Computed properties of Li3Lu2ScSe6 (P-31m)

This crystal was built from LiLuTe2 (P-3m1) by replacing 33.3% of the Lu by Sc in an ordered pattern, then replacing Te by Se.

How was it computed?
Our DFT code relaxed the cell in r2SCAN, with our DFT code's soft PAW datasets, plane waves to 500 eV, Gaussian smearing of 0.02 eV. That geometry also served for the hybrid HSE06 (VASP). A copy was also relaxed with PBEsol (our DFT code).

Computing times, on virtual CPUs of a shared AMD EPYC server
Method | k-points | One run
r2SCAN (our DFT code) | 4×4×4 | 36 s on 1 CPU
PBEsol (our DFT code) | 4×4×4 | 31 s on 1 CPU
TASK (GPAW) | 4×4×4 | not given
mBJ (VASP) | 4×4×4 | not given
Hartree-Fock (VASP) | 2×2×2 | not given
HSE06 (VASP) | 2×2×2 | not given
One run is the wall time to compute the 12-atom cell from scratch, at fixed geometry with those k-points, plus any analysis of its bands, orbitals and charges, which differs between methods.

Where are the atoms?
The crystal is trigonal (P-31m). Its primitive cell in fractional coordinates:
a, b, c = 6.608, 6.757, 6.757 Å; α, β, γ = 60°, 90°, 90°
Li 0 0 0
Li 0 0.3333 0.3333
Li 0 0.6667 0.6667
Se 0.2555 0.3268 0.6732
Se 0.2555 0.6732 0
Se 0.2555 0 0.3268
Se 0.7445 0 0.6732
Se 0.7445 0.3268 0
Se 0.7445 0.6732 0.3268
Sc 0.5 0 0
Lu 0.5 0.3333 0.3333
Lu 0.5 0.6667 0.6667

What does the calculation predict?
Band gap (eV): r2SCAN gives 1.72, HSE06 gives 2.25, PBEsol gives 1.14
Formation energy (eV/atom): r2SCAN gives −1.866, PBEsol gives −1.635
Volume per atom (Å³): r2SCAN gives 21.77, PBEsol gives 20.92
Mean static permittivity: r2SCAN gives 19.0, PBEsol gives 19.9

In r2SCAN the gap is indirect; the valence edge is mainly Se p; the conduction edge is mainly Sc d and Lu d. Hartree-Fock typically makes a semiconductor's gap 5.9 eV too wide. Hartree-Fock in the program VASP disagrees on the band gap, giving 8.50 eV.

What is known of its stability?
At 0 K, r2SCAN finds no imaginary vibration at the zone centre.